Relaxed structures: CeO2

Biaxial strain was applied to CeO2 in the (111) plane. Positive strain is tensile. The atoms and the rest of the lattice relaxed, so that the only stress is the imposed one.

CeO2 (Fm-3m), +0.5% biaxial strain in the (111) plane, relaxed in PBEsol (VASP):
{"group": "R-3m", "cell": {"a": 3.836, "c": 9.297}, "sites": [["Ce", "3a", 0, 0, 0], ["O", "6c", 0, 0, 0.2502]]}

CeO2 (Fm-3m), +1.5% biaxial strain in the (111) plane, relaxed in PBEsol (VASP):
{"group": "R-3m", "cell": {"a": 3.874, "c": 9.198}, "sites": [["Ce", "3a", 0, 0, 0], ["O", "6c", 0, 0, 0.2506]]}

CeO2 (Fm-3m), +1.5% biaxial strain in the (111) plane, other dimensions held, relaxed in PBEsol (VASP):
{"group": "R-3m", "cell": {"a": 3.874, "c": 9.349}, "sites": [["Ce", "3a", 0, 0, 0], ["O", "6c", 0, 0, 0.2502]]}
